Computed properties of Rb2Au6SnSi (R3m)

Rb2Au6SnSi was built from RbAu3Si (R3m) by replacing 50% of the Si by Sn in an ordered pattern.

The geometry is from r2SCAN (VASP, 450 eV cutoff) under symmetry constraints. Single-point runs followed with the hybrid HSE06 (VASP). Values from PBEsol (VASP) and the machine-learned potential SevenNet-0 follow a separate relaxation.

Computing times, on virtual CPUs of a shared Intel Xeon server
Method | k-points | One run
r2SCAN (VASP) | 6×6×6 | not given
r2SCAN (GPAW) | 6×6×6 | 3.1 min on 8 CPUs
PBEsol (VASP) | 6×6×6 | not given
revTPSS (VASP) | 6×6×6 | not given
TM (VASP) | 6×6×6 | not given
HSE06 (VASP) | 6×6×6 | not given
HSEsol (VASP) | 6×6×6 | not given
SevenNet-0 | n/a | under 1 s on 1 CPU
One run is the wall time to compute the 10-atom cell from scratch, at fixed geometry with those k-points, plus any analysis of its bands, orbitals and charges, which differs between methods. HSE06 (VASP) takes its exact exchange from every second k-point along each axis. HSEsol (VASP) takes its exact exchange from every second k-point along each axis.

The density of states is a broadened average over interpolated bands, and can be 20% or more from the value at the Fermi level itself.

The crystal is trigonal (R3m). Its primitive cell in POSCAR format:
Rb2Au6SnSi
1.0
-6.9662 0 0
3.4831 -6.0329 0
0 4.0219 6.1069
Sn Si Rb Au
1 1 2 6
Direct
0.2923 0.5845 0.8768
0.7962 0.5924 0.3886
0.9912 0.9824 0.9736
0.5104 0.0208 0.5312
0.027 0.4742 0.5011
0.5521 0.5106 0.0627
0.027 0.0539 0.5011
0.5521 0.1042 0.0627
0.4472 0.4742 0.5011
0.9586 0.5106 0.0627

Property | Method and value
Band gap (eV) | r2SCAN gives 0.05, HSE06 gives 0.15, PBEsol gives 0.00
Formation energy (eV/atom) | r2SCAN gives −0.292, PBEsol gives −0.201, SevenNet-0 gives −0.317
Volume per atom (Å³) | r2SCAN gives 25.66, PBEsol gives 24.81, SevenNet-0 gives 26.57
Density of states within 0.4 eV of E_F (states/eV per atom) | PBEsol gives 0.23

At 0 K, PBEsol finds it unstable against strain.